Relaxed structures: GaAl2AsSb2

Films of GaAl2AsSb2 with (010) faces were cut to different thicknesses. Each has the bulk's composition, and bare surfaces. Indices refer to the conventional cell of the ordered crystal (Cm). The in-plane lattice was held at the bulk's, and all atoms relaxed.

GaAl2AsSb2 (Cm), relaxed in HSE06 (VASP):
{"group": "Cm", "cell": {"a": 14.059, "b": 4.239, "c": 5.992, "beta": 115.19}, "sites": [["Al", "2a", 0.3335, 0, 0.31], ["Al", "2a", 0.4908, 0.5, 0.0031], ["As", "2a", 0.3331, 0.5, 0.0851], ["Ga", "2a", 0.1755, 0.5, 0.6865], ["Sb", "2a", 0.1682, 0, 0.418], ["Sb", "2a", 0.499, 0, 0.7474]]}

GaAl2AsSb2 (Cm), relaxed in N12 (VASP):
{"group": "Cm", "cell": {"a": 13.959, "b": 4.214, "c": 5.945, "beta": 115.18}, "sites": [["Al", "2a", 0.3338, 0, 0.3097], ["Al", "2a", 0.4905, 0.5, 0.0033], ["As", "2a", 0.3333, 0.5, 0.0864], ["Ga", "2a", 0.1755, 0.5, 0.6862], ["Sb", "2a", 0.1683, 0, 0.4164], ["Sb", "2a", 0.4986, 0, 0.748]]}

The (010) surface of GaAl2AsSb2 (Cm), 4.2 Å film, relaxed in HSE06 (VASP):
12
Lattice="12.7156 -0.0009 0 -0.0038 5.9979 0 0 0 15.12" pbc="T T F"
Sb 4.273 4.264 6.148
Sb 12.672 4.258 6.136
As 8.473 4.267 6.431
Al 2.112 3.153 7.215
Al 6.443 3.28 7.334
Ga 10.517 3.267 7.32
Al 0.087 0.282 7.786
Ga 4.161 0.269 7.8
Al 8.472 0.154 7.905
As 2.117 1.268 8.689
Sb 6.316 1.259 8.984
Sb 10.633 1.264 8.972

The (010) surface of GaAl2AsSb2 (Cm), 4.2 Å film, relaxed in PBEsol (VASP):
12
Lattice="12.708 0.0004 0 -0.0032 5.9781 0 0 0 15.12" pbc="T T F"
Sb 12.663 4.229 6.131
Sb 4.266 4.25 6.149
As 8.474 4.24 6.393
Al 2.11 3.148 7.25
Ga 10.509 3.267 7.326
Al 6.443 3.285 7.352
Al 0.091 0.296 7.768
Ga 4.156 0.278 7.794
Al 8.466 0.159 7.87
As 2.122 1.251 8.727
Sb 6.311 1.24 8.989
Sb 10.622 1.261 8.971

The (010) surface of GaAl2AsSb2 (Cm), 4.2 Å film, relaxed in r2SCAN (VASP):
12
Lattice="12.7196 -0.0015 0 -0.0041 5.9986 0 0 0 15.12" pbc="T T F"
Sb 4.279 4.267 6.142
Sb 12.666 4.255 6.133
As 8.48 4.266 6.448
Al 2.113 3.154 7.203
Al 6.446 3.28 7.336
Ga 10.52 3.266 7.326
Al 0.088 0.282 7.784
Ga 4.163 0.268 7.794
Al 8.474 0.154 7.917
As 2.122 1.268 8.672
Sb 6.308 1.256 8.987
Sb 10.64 1.267 8.978

The (010) surface of GaAl2AsSb2 (Cm), 4.2 Å film, relaxed in N12 (VASP):
12
Lattice="12.6465 -0.0007 0 -0.0037 5.9427 0 0 0 15.12" pbc="T T F"
Sb 12.614 4.212 6.126
Sb 4.248 4.207 6.173
As 8.418 4.223 6.402
Al 2.091 3.123 7.248
Ga 10.456 3.253 7.322
Al 6.422 3.265 7.364
Al 0.1 0.294 7.756
Ga 4.135 0.282 7.798
Al 8.416 0.151 7.872
As 2.097 1.252 8.718
Sb 10.573 1.235 8.947
Sb 6.293 1.241 8.994

The (010) surface of GaAl2AsSb2 (Cm), 6.4 Å film, relaxed in HSE06 (VASP):
18
Lattice="12.7156 -0.0009 0 -0.0038 5.9979 0 0 0 17.2401" pbc="T T F"
Sb 0.007 4.523 6.206
Sb 4.22 4.539 6.205
As 8.476 4.512 6.366
Al 6.454 3.297 6.921
Ga 10.501 3.284 6.921
Al 2.118 3.114 6.962
As 2.121 1.288 8.62
Sb 6.368 1.261 8.62
Sb 10.578 1.252 8.62
Al 8.463 5.578 8.62
Al 0.11 5.78 8.62
Ga 4.133 5.771 8.62
Al 2.118 3.114 10.279
Al 6.454 3.297 10.319
Ga 10.501 3.284 10.32
As 8.476 4.512 10.874
Sb 0.007 4.523 11.034
Sb 4.22 4.539 11.035

The (010) surface of GaAl2AsSb2 (Cm), 6.4 Å film, relaxed in PBEsol (VASP):
18
Lattice="12.708 0.0004 0 -0.0032 5.9781 0 0 0 17.2401" pbc="T T F"
Sb 12.699 4.519 6.187
Sb 4.222 4.552 6.198
As 8.485 4.502 6.34
Al 2.114 3.139 7.001
Al 6.454 3.313 6.978
Ga 10.498 3.283 6.962
Sb 6.367 1.229 8.62
Sb 10.564 1.232 8.62
As 2.12 1.278 8.62
Al 8.461 5.484 8.62
Al 0.12 5.707 8.62
Ga 4.117 5.707 8.62
Al 2.114 3.139 10.239
Al 6.454 3.313 10.262
Ga 10.498 3.283 10.278
As 8.485 4.502 10.9
Sb 4.222 4.552 11.042
Sb 12.699 4.519 11.053

The (010) surface of GaAl2AsSb2 (Cm), 6.4 Å film, relaxed in r2SCAN (VASP):
18
Lattice="12.7196 -0.0015 0 -0.0041 5.9986 0 0 0 17.2401" pbc="T T F"
Sb 0.001 4.522 6.201
Sb 4.221 4.544 6.202
As 8.483 4.51 6.366
Al 6.459 3.298 6.912
Ga 10.504 3.287 6.921
Al 2.118 3.109 6.953
As 2.124 1.288 8.62
Sb 6.365 1.263 8.62
Sb 10.58 1.256 8.62
Al 8.464 5.576 8.62
Al 0.112 5.784 8.62
Ga 4.133 5.77 8.62
Al 2.118 3.109 10.287
Al 6.459 3.298 10.328
Ga 10.504 3.287 10.319
As 8.483 4.51 10.874
Sb 0.001 4.522 11.039
Sb 4.221 4.544 11.038

The (010) surface of GaAl2AsSb2 (Cm), 6.4 Å film, relaxed in N12 (VASP):
18
Lattice="12.6465 -0.0007 0 -0.0037 5.9427 0 0 0 17.2401" pbc="T T F"
Sb 4.224 4.519 6.215
Sb 12.627 4.494 6.201
As 8.446 4.39 6.344
Al 2.106 3.257 7.149
Ga 10.463 3.297 7.11
Al 6.418 3.375 7.158
Sb 10.509 1.108 8.62
Sb 6.347 1.162 8.62
As 2.077 1.311 8.62
Al 8.395 5.316 8.62
Al 0.175 5.619 8.62
Ga 4.031 5.669 8.62
Al 2.106 3.257 10.091
Ga 10.463 3.297 10.13
Al 6.418 3.375 10.082
As 8.446 4.39 10.896
Sb 4.224 4.519 11.025
Sb 12.627 4.494 11.039

The (010) surface of GaAl2AsSb2 (Cm), 8.5 Å film, relaxed in HSE06 (VASP):
24
Lattice="12.7156 -0.0009 0 -0.0038 5.9979 0 0 0 19.3601" pbc="T T F"
Sb 0 4.503 6.156
Sb 4.224 4.535 6.17
As 8.476 4.54 6.38
Ga 10.496 3.344 7.017
Al 6.455 3.366 7.024
Al 2.118 3.202 7.085
Al 0.1 5.894 8.45
Ga 4.144 5.896 8.471
Al 8.467 5.68 8.558
As 2.118 1.342 8.675
Sb 6.378 1.343 8.697
Sb 10.573 1.335 8.693
Sb 0.018 4.343 10.663
Sb 4.214 4.335 10.668
As 8.474 4.341 10.685
Al 2.111 2.682 10.802
Al 6.46 2.894 10.91
Ga 10.504 2.897 10.889
Al 8.478 0.202 12.275
Ga 4.14 0.345 12.343
Al 0.099 0.367 12.336
As 2.12 1.542 12.98
Sb 6.359 1.504 13.204
Sb 10.584 1.535 13.19

The (010) surface of GaAl2AsSb2 (Cm), 8.5 Å film, relaxed in PBEsol (VASP):
24
Lattice="12.708 0.0004 0 -0.0032 5.9781 0 0 0 19.3601" pbc="T T F"
Sb 12.699 4.49 6.145
Sb 4.22 4.537 6.167
As 8.48 4.528 6.352
Ga 10.49 3.342 7.034
Al 6.452 3.373 7.046
Al 2.116 3.213 7.117
Al 0.102 5.862 8.45
Al 8.466 5.643 8.547
Ga 4.141 5.869 8.475
As 2.121 1.327 8.685
Sb 6.372 1.325 8.699
Sb 10.567 1.328 8.697
Sb 0.016 4.314 10.662
Sb 4.211 4.317 10.663
As 8.473 4.316 10.675
Al 2.113 2.654 10.813
Al 6.458 2.873 10.91
Ga 10.496 2.88 10.885
Al 8.471 0.224 12.244
Al 0.1 0.384 12.314
Ga 4.137 0.353 12.326
As 2.128 1.539 13.008
Sb 6.346 1.5 13.215
Sb 10.576 1.548 13.193

The (010) surface of GaAl2AsSb2 (Cm), 8.5 Å film, relaxed in r2SCAN (VASP):
24
Lattice="12.7196 -0.0015 0 -0.0041 5.9986 0 0 0 19.3601" pbc="T T F"
Sb 12.714 4.503 6.149
Sb 4.226 4.544 6.168
As 8.482 4.54 6.382
Ga 10.499 3.344 7.005
Al 6.459 3.364 7.005
Al 2.119 3.193 7.064
Al 0.103 5.895 8.452
Ga 4.145 5.895 8.479
Al 8.468 5.677 8.561
As 2.12 1.344 8.667
Sb 6.377 1.344 8.687
Sb 10.576 1.338 8.681
Sb 0.015 4.344 10.673
Sb 4.214 4.338 10.679
As 8.478 4.342 10.693
Al 2.111 2.678 10.799
Al 6.464 2.895 10.908
Ga 10.507 2.895 10.881
Al 8.481 0.193 12.296
Ga 4.141 0.345 12.355
Al 0.101 0.366 12.355
As 2.124 1.541 12.979
Sb 6.356 1.504 13.212
Sb 10.588 1.544 13.192

The (010) surface of GaAl2AsSb2 (Cm), 8.5 Å film, relaxed in N12 (VASP):
24
Lattice="12.6465 -0.0007 0 -0.0037 5.9427 0 0 0 19.3601" pbc="T T F"
Sb 0.008 4.464 6.159
Sb 4.202 4.482 6.204
As 8.427 4.49 6.356
Ga 10.44 3.333 7.069
Al 6.43 3.386 7.129
Al 2.099 3.243 7.219
Al 0.113 5.817 8.449
Al 8.413 5.589 8.531
Ga 4.111 5.832 8.492
As 2.095 1.326 8.713
Sb 6.354 1.315 8.719
Sb 10.513 1.29 8.694
Sb 0.029 4.287 10.641
As 8.416 4.297 10.647
Sb 4.188 4.262 10.666
Al 2.092 2.618 10.829
Al 6.438 2.845 10.911
Ga 10.436 2.861 10.868
Al 8.424 0.271 12.141
Al 0.108 0.415 12.231
Ga 4.119 0.362 12.292
As 2.105 1.519 13.005
Sb 6.333 1.492 13.201
Sb 10.527 1.51 13.156
